Relaxed structures: Mg3STe2

Films of Mg3STe2 with (11-20) faces were cut to different thicknesses. Each has the bulk's composition, and bare surfaces. Indices refer to the conventional cell of the ordered crystal (P3m1). The in-plane lattice was held at the bulk's, and all atoms relaxed.

The (11-20) surface of Mg3STe2 (P3m1), 4.4 Å film, relaxed in PBEsol (VASP):
12
Lattice="10.7641 0 0 0 7.5396 0 0 0 15.1765" pbc="T T F"
Te 2.784 3.983 6.058
Te 10.296 0.377 6.31
S 6.468 6.071 6.959
Mg 5.223 4.074 7.244
Mg 1.462 5.914 7.549
Mg 8.749 5.971 7.504
Mg 1.462 2.144 7.628
Mg 8.749 2.201 7.673
Mg 5.223 0.304 7.932
S 6.468 2.301 8.218
Te 10.296 4.146 8.866
Te 2.784 0.213 9.118

The (11-20) surface of Mg3STe2 (P3m1), 6.5 Å film, relaxed in PBEsol (VASP):
18
Lattice="10.7641 0 0 0 7.5396 0 0 0 17.353" pbc="T T F"
Te 9.684 1.301 6.194
Te 2.86 3.82 6.195
S 6.339 6.142 6.691
Mg 1.578 1.5 6.799
Mg 8.684 6.409 6.857
Mg 5.462 3.941 7.011
Mg 8.837 2.288 8.676
S 6.347 2.356 8.676
Mg 2.056 4.806 8.676
Te 10.004 4.827 8.676
Mg 5.657 7.416 8.676
Te 2.835 7.476 8.676
Mg 5.462 3.941 10.342
Mg 8.684 6.409 10.496
Mg 1.578 1.5 10.554
S 6.339 6.142 10.662
Te 9.684 1.301 11.159
Te 2.86 3.82 11.157

The (11-20) surface of Mg3STe2 (P3m1), 8.7 Å film, relaxed in PBEsol (VASP):
24
Lattice="10.7641 0 0 0 7.5396 0 0 0 19.5294" pbc="T T F"
Te 9.725 1.266 6.091
Te 2.849 3.805 6.103
S 6.329 6.146 6.782
Mg 1.551 1.566 6.948
Mg 8.666 6.463 6.965
Mg 5.336 4.011 7.233
Mg 1.917 4.922 8.432
Mg 8.794 2.35 8.458
Te 2.871 7.503 8.748
Mg 5.676 7.481 8.675
S 6.341 2.397 8.775
Te 9.91 4.865 8.789
Te 9.91 1.095 10.74
Te 2.871 3.734 10.781
S 6.341 6.167 10.755
Mg 5.676 3.711 10.855
Mg 1.917 1.153 11.097
Mg 8.794 6.12 11.071
Mg 5.336 0.242 12.296
Mg 8.666 2.694 12.564
Mg 1.551 5.336 12.582
S 6.329 2.377 12.747
Te 2.849 0.036 13.426
Te 9.725 5.036 13.439

The (11-20) surface of Mg3STe2 (P3m1), 10.9 Å film, relaxed in PBEsol (VASP):
30
Lattice="10.7641 0 0 0 7.5396 0 0 0 21.7059" pbc="T T F"
Te 9.651 1.321 6.076
Te 2.854 3.853 6.12
Mg 1.511 1.6 6.815
S 6.287 6.159 6.888
Mg 8.623 6.495 6.903
Mg 5.322 4.001 7.28
Mg 8.786 2.357 8.499
Mg 1.953 4.934 8.494
Te 2.837 0.003 8.6
Te 9.936 4.87 8.642
S 6.34 2.387 8.819
Mg 5.639 7.477 8.808
Mg 1.812 1.214 10.853
Te 9.778 1.189 10.853
Mg 5.752 3.696 10.853
Te 2.938 3.771 10.853
Mg 8.813 6.135 10.853
S 6.344 6.174 10.853
S 6.34 2.387 12.887
Mg 5.639 7.477 12.898
Te 2.837 0.003 13.106
Te 9.936 4.87 13.064
Mg 8.786 2.357 13.207
Mg 1.953 4.934 13.212
Mg 5.322 4.001 14.426
S 6.287 6.159 14.818
Mg 8.623 6.495 14.803
Mg 1.511 1.6 14.891
Te 9.651 1.321 15.63
Te 2.854 3.853 15.586
